Relaxed structures: SrMgSn2Se4

The Sr and Sn atoms of SrMgSn2Se4 were arranged in different patterns on the sites that they share. All patterns used one cell of 16 atoms with 6 of these sites, and the atoms and the lattice relaxed.

SrMgSn2Se4 (P2/m), relaxed in r2SCAN (VASP):
{"group": "P2/m", "cell": {"a": 7.342, "b": 4.229, "c": 7.363, "beta": 109.24}, "sites": [["Mg", "1e", 0.5, 0.5, 0], ["Se", "2m", 0.2717, 0, 0.766], ["Se", "2n", 0.2656, 0.5, 0.2437], ["Sn", "1f", 0, 0.5, 0.5], ["Sn", "1g", 0.5, 0, 0.5], ["Sr", "1a", 0, 0, 0]]}

SrMgSn2Se4 (P2/m), relaxed in PBEsol (GPAW):
{"group": "P2/m", "cell": {"a": 7.267, "b": 4.186, "c": 7.289, "beta": 109.28}, "sites": [["Mg", "1e", 0.5, 0.5, 0], ["Se", "2m", 0.2709, 0, 0.7645], ["Se", "2n", 0.265, 0.5, 0.2454], ["Sn", "1f", 0, 0.5, 0.5], ["Sn", "1g", 0.5, 0, 0.5], ["Sr", "1a", 0, 0, 0]]}

SrMgSn2Se4 (Cmmm), relaxed in PBEsol (GPAW):
{"group": "Cmmm", "cell": {"a": 8.339, "b": 11.784, "c": 4.169}, "sites": [["Mg", "2d", 0, 0, 0.5], ["Se", "4g", 0.2277, 0, 0], ["Se", "4j", 0, 0.2388, 0.5], ["Sn", "4e", 0.25, 0.25, 0], ["Sr", "2c", 0, 0.5, 0.5]]}

SrMgSn2Se4 (Imma), Imma order with 62% unlike pairs, relaxed in PBEsol (GPAW):
{"group": "Imma", "cell": {"a": 8.362, "b": 11.852, "c": 8.388}, "sites": [["Mg", "4c", 0.25, 0.25, 0.25], ["Se", "4e", 0, 0.25, 0.0174], ["Se", "4e", 0, 0.25, 0.4819], ["Se", "8g", 0.25, 0.0084, 0.25], ["Sn", "4b", 0, 0, 0.5], ["Sn", "4d", 0.25, 0.25, 0.75], ["Sr", "4a", 0, 0, 0]]}

SrMgSn2Se4 (Imma), Imma order with 46% unlike pairs, relaxed in r2SCAN (VASP):
{"group": "Imma", "cell": {"a": 8.483, "b": 8.49, "c": 11.99}, "sites": [["Mg", "4c", 0.25, 0.25, 0.25], ["Se", "8h", 0, 0.0186, 0.2529], ["Se", "8i", 0.2455, 0.25, 0.4889], ["Sn", "4b", 0, 0, 0.5], ["Sn", "4d", 0.25, 0.25, 0.75], ["Sr", "4a", 0, 0, 0]]}

SrMgSn2Se4 (Imma), Imma order with 46% unlike pairs, relaxed in PBEsol (GPAW):
{"group": "Imma", "cell": {"a": 8.384, "b": 8.413, "c": 11.871}, "sites": [["Mg", "4b", 0, 0, 0.5], ["Se", "8h", 0, 0.005, 0.26], ["Se", "8i", 0.2325, 0.25, 0.4969], ["Sn", "4a", 0, 0, 0], ["Sn", "4c", 0.25, 0.25, 0.25], ["Sr", "4d", 0.25, 0.25, 0.75]]}
